Orthorhombic PtRh3Al from first principles

PtRh3Al was modelled from PtCu3Al (Imm2; itself made from Cu by substitution) by replacing Cu by Rh.

Method
The geometry is from PBEsol (420 eV cutoff) under symmetry constraints. Values from the hybrid HSE06, the machine-learned potential SevenNet-l3i5 and the hybrid HISS follow a separate relaxation.

Computing times, on virtual CPUs of a shared AMD EPYC server
Method | k-points | One run
PBEsol | 13×13×13 | 88 s on 1 CPU
r2SCAN | 13×13×13 | 85 s on 1 CPU
HSE06 | 11×11×11 | 55 s on 12 CPUs
HISS | 11×11×11 | 59 s on 12 CPUs
SevenNet-l3i5 | n/a | under 1 s on 1 CPU
PBEsol+DMFT (w2dynamics) | 12×12×12 | not given
One run is the wall time to compute the 5-atom cell from scratch, at fixed geometry with those k-points, plus any analysis of its bands, orbitals and charges, which differs between methods. DMFT's k-points and times are for primitive cells, which can have fewer atoms, and one run covers its bands and all the iterations of its loop.

HSE06 tends to make a metal's bands too wide and its moments too large, so a GGA is often nearer to measurement. HISS tends to make a metal's bands too wide and its moments too large, so a GGA is often nearer to measurement. HISS is a doubly range-separated hybrid on PBE, with exact exchange only at middle range. The density of states is a broadened average over interpolated bands, and can be 20% or more from the value at the Fermi level itself.

Properties
Property | PBEsol | HSE06 | SevenNet-l3i5 | HISS
Formation energy (eV/atom) | −0.382 | −0.498 | −0.373 | n/a
Volume per atom (Å³) | 13.83 | 13.86 | 14.51 | 13.78
Bulk modulus (GPa) | 253 | n/a | 217 | n/a
Density of states at E_F (states/eV per atom) | 0.96 | 0.46 | n/a | 0.34
Shear modulus (GPa) | 99 | n/a | 46 | n/a
Debye temperature from elasticity (K) | 387 | n/a | 269 | n/a
Highest phonon at Γ (cm⁻¹) | 274 | n/a | 273 | n/a

It has no band gap in PBEsol, and the states at the Fermi level are mainly Rh d. It has none in HSE06 or HISS either. Dynamical mean-field theory (PBEsol+DMFT in w2dynamics; U = 4.5 eV and J = 0.67 eV on Rh d) describes the paramagnet at 600 K. Such results depend on U and J. The paramagnet is a Fermi liquid. It has a mass enhancement of 1.2 and no large unscreened d moment.

Stability
At 0 K, PBEsol finds no imaginary vibration at the zone centre.

Structure
data_PtRh3Al
_symmetry_space_group_name_H-M 'Imm2'
_symmetry_Int_Tables_number 44
_cell_length_a 2.738
_cell_length_b 3.717
_cell_length_c 13.591
_cell_angle_alpha 90
_cell_angle_beta 90
_cell_angle_gamma 90
loop_
_atom_site_label
_atom_site_fract_x
_atom_site_fract_y
_atom_site_fract_z
Al1 0 0 0.0028
Rh1 0 0 0.5997
Rh2 0 0 0.201
Rh3 0 0 0.7939
Pt1 0 0 0.4026